Relaxed structures: Nb7Mo5

One point defect at a time was put into Nb7Mo5: Mo vacancy (next to 8 Nb); Mo vacancy (next to 4 Mo and 4 Nb); N interstitial. The perfect cell has 24 atoms. Its lattice was held, and the atoms relaxed.

Nb7Mo5 (Cmmm), relaxed in r2SCAN+rVV10:
{"group": "Cmmm", "cell": {"a": 6.465, "b": 19.383, "c": 3.214}, "sites": [["Mo", "2b", 0, 0.5, 0], ["Mo", "4f", 0.25, 0.25, 0.5], ["Mo", "4i", 0, 0.3312, 0], ["Nb", "2a", 0, 0, 0], ["Nb", "4i", 0, 0.1703, 0], ["Nb", "8q", 0.2424, 0.4161, 0.5]]}

A neutral Mo vacancy (next to 8 Nb) in Nb7Mo5 (Cmmm), 24-atom cell, relaxed in r2SCAN:
{"group": "Cmmm", "cell": {"a": 6.483, "b": 19.432, "c": 6.442}, "sites": [["Mo", "2c", 0, 0.5, 0.5], ["Mo", "4i", 0, 0.3301, 0], ["Mo", "4j", 0, 0.3325, 0.5], ["Mo", "8m", 0.25, 0.25, 0.2505], ["Nb", "2a", 0, 0, 0], ["Nb", "2d", 0, 0, 0.5], ["Nb", "4i", 0, 0.1698, 0], ["Nb", "4j", 0, 0.1709, 0.5], ["Nb", "16r", 0.2394, 0.417, 0.2485]]}

A neutral Mo vacancy (next to 8 Nb) in Nb7Mo5 (Cmmm), 24-atom cell, relaxed in PBEsol:
{"group": "Cmmm", "cell": {"a": 6.425, "b": 19.271, "c": 6.396}, "sites": [["Mo", "2c", 0, 0.5, 0.5], ["Mo", "4i", 0, 0.3303, 0], ["Mo", "4j", 0, 0.3326, 0.5], ["Mo", "8m", 0.25, 0.25, 0.2504], ["Nb", "2a", 0, 0, 0], ["Nb", "2d", 0, 0, 0.5], ["Nb", "4i", 0, 0.1695, 0], ["Nb", "4j", 0, 0.1704, 0.5], ["Nb", "16r", 0.2403, 0.4171, 0.2485]]}

A neutral Mo vacancy (next to 8 Nb) in Nb7Mo5 (Cmmm), 24-atom cell, relaxed in r2SCAN+rVV10:
{"group": "Cmmm", "cell": {"a": 6.465, "b": 19.383, "c": 6.427}, "sites": [["Mo", "2c", 0, 0.5, 0.5], ["Mo", "4i", 0, 0.3301, 0], ["Mo", "4j", 0, 0.3325, 0.5], ["Mo", "8m", 0.25, 0.25, 0.2505], ["Nb", "2a", 0, 0, 0], ["Nb", "2d", 0, 0, 0.5], ["Nb", "4i", 0, 0.1697, 0], ["Nb", "4j", 0, 0.1708, 0.5], ["Nb", "16r", 0.2393, 0.4171, 0.2483]]}

A neutral Mo vacancy (next to 4 Mo and 4 Nb) in Nb7Mo5 (Cmmm), 24-atom cell, relaxed in r2SCAN:
{"group": "P2/m", "cell": {"a": 6.483, "b": 6.442, "c": 10.242, "beta": 108.45}, "sites": [["Mo", "1c", 0, 0, 0.5], ["Mo", "1f", 0, 0.5, 0.5], ["Mo", "1g", 0.5, 0, 0.5], ["Mo", "2j", 0.5, 0.2499, 0], ["Mo", "4o", 0.3247, 0.2502, 0.6627], ["Nb", "2i", 0, 0.2488, 0], ["Nb", "2m", 0.1713, 0, 0.8331], ["Nb", "2m", 0.3457, 0, 0.1711], ["Nb", "2n", 0.1672, 0.5, 0.8295], ["Nb", "2n", 0.3451, 0.5, 0.1662], ["Nb", "4o", 0.181, 0.2518, 0.3458]]}

A neutral Mo vacancy (next to 4 Mo and 4 Nb) in Nb7Mo5 (Cmmm), 24-atom cell, relaxed in PBEsol:
{"group": "P2/m", "cell": {"a": 6.425, "b": 6.396, "c": 10.157, "beta": 108.44}, "sites": [["Mo", "1c", 0, 0, 0.5], ["Mo", "1f", 0, 0.5, 0.5], ["Mo", "1g", 0.5, 0, 0.5], ["Mo", "2j", 0.5, 0.25, 0], ["Mo", "4o", 0.3257, 0.2498, 0.6629], ["Nb", "2i", 0, 0.2491, 0], ["Nb", "2m", 0.1708, 0, 0.8325], ["Nb", "2m", 0.3442, 0, 0.1711], ["Nb", "2n", 0.1675, 0.5, 0.8297], ["Nb", "2n", 0.3437, 0.5, 0.1667], ["Nb", "4o", 0.18, 0.2521, 0.345]]}

A neutral Mo vacancy (next to 4 Mo and 4 Nb) in Nb7Mo5 (Cmmm), 24-atom cell, relaxed in r2SCAN+rVV10:
{"group": "P2/m", "cell": {"a": 6.465, "b": 6.427, "c": 10.216, "beta": 108.45}, "sites": [["Mo", "1c", 0, 0, 0.5], ["Mo", "1f", 0, 0.5, 0.5], ["Mo", "1g", 0.5, 0, 0.5], ["Mo", "2j", 0.5, 0.2498, 0], ["Mo", "4o", 0.3249, 0.2504, 0.6625], ["Nb", "2i", 0, 0.2488, 0], ["Nb", "2m", 0.1711, 0, 0.8331], ["Nb", "2m", 0.3455, 0, 0.171], ["Nb", "2n", 0.1672, 0.5, 0.8295], ["Nb", "2n", 0.3449, 0.5, 0.1663], ["Nb", "4o", 0.1811, 0.2521, 0.3457]]}

A neutral N interstitial in Nb7Mo5 (Cmmm), 24-atom cell, relaxed in r2SCAN:
25
Lattice="0 0 -6.4418 -6.4827 0 0 -3.2413 9.7161 0" pbc="T T T"
N -6.463 1.611 -6.41
Mo -3.222 3.285 -6.41
Nb -6.463 3.569 -6.41
Nb -3.222 6.362 -6.41
Mo -6.463 6.473 -6.41
Nb -3.222 9.371 -6.41
Mo -6.463 9.681 -6.41
Nb -4.832 1.611 -4.83
Nb -1.611 1.611 -4.83
Mo -4.814 4.86 -4.766
Mo -1.63 4.86 -4.766
Nb -8.007 8.046 -4.77
Nb -4.919 8.046 -4.77
Mo -3.222 -0.001 -3.189
Nb -6.463 3.312 -3.189
Mo -3.222 3.258 -3.189
Mo -6.463 6.423 -3.189
Nb -3.222 6.398 -3.189
Nb -9.705 9.678 -3.189
Mo -4.814 4.86 -1.612
Mo -1.63 4.86 -1.612
Nb -8.007 8.046 -1.608
Nb -4.919 8.046 -1.608
Nb -4.832 1.611 -1.548
Nb -1.611 1.611 -1.548

A neutral N interstitial in Nb7Mo5 (Cmmm), 24-atom cell, relaxed in PBEsol:
25
Lattice="0 0 -6.3958 -6.4249 0 0 -3.2124 9.6355 0" pbc="T T T"
N -6.406 1.598 -6.364
Mo -3.193 3.255 -6.364
Nb -6.406 3.545 -6.364
Nb -3.193 6.311 -6.364
Mo -6.406 6.423 -6.364
Nb -3.193 9.287 -6.364
Mo -6.406 9.6 -6.364
Nb -4.794 1.599 -4.797
Nb -1.593 1.599 -4.797
Mo -4.769 4.82 -4.729
Mo -1.617 4.82 -4.729
Nb -7.941 7.978 -4.734
Nb -4.871 7.978 -4.734
Mo -3.193 3.227 -3.166
Nb -6.406 3.28 -3.166
Mo -6.406 6.374 -3.166
Nb -3.193 6.351 -3.166
Nb -9.618 9.598 -3.166
Mo -6.406 9.633 -3.166
Mo -4.769 4.82 -1.603
Mo -1.617 4.82 -1.603
Nb -7.941 7.978 -1.598
Nb -4.871 7.978 -1.598
Nb -4.794 1.599 -1.536
Nb -1.593 1.599 -1.536

A neutral N interstitial in Nb7Mo5 (Cmmm), 24-atom cell, relaxed in r2SCAN+rVV10:
25
Lattice="0 0 -6.4272 -6.4653 0 0 -3.2327 9.6915 0" pbc="T T T"
N -6.446 1.607 -6.396
Mo -3.213 3.276 -6.396
Nb -6.446 3.561 -6.396
Nb -3.213 6.346 -6.396
Mo -6.446 6.457 -6.396
Nb -3.213 9.345 -6.396
Mo -6.446 9.656 -6.396
Nb -4.82 1.607 -4.819
Nb -1.606 1.607 -4.819
Mo -4.801 4.848 -4.755
Mo -1.626 4.848 -4.755
Nb -7.987 8.025 -4.759
Nb -4.905 8.025 -4.759
Mo -3.213 -0.001 -3.182
Mo -3.213 3.25 -3.182
Nb -6.446 3.303 -3.182
Mo -6.446 6.407 -3.182
Nb -3.213 6.384 -3.182
Nb -9.679 9.654 -3.182
Mo -4.801 4.848 -1.609
Mo -1.626 4.848 -1.609
Nb -7.987 8.025 -1.605
Nb -4.905 8.025 -1.605
Nb -4.82 1.607 -1.545
Nb -1.606 1.607 -1.545
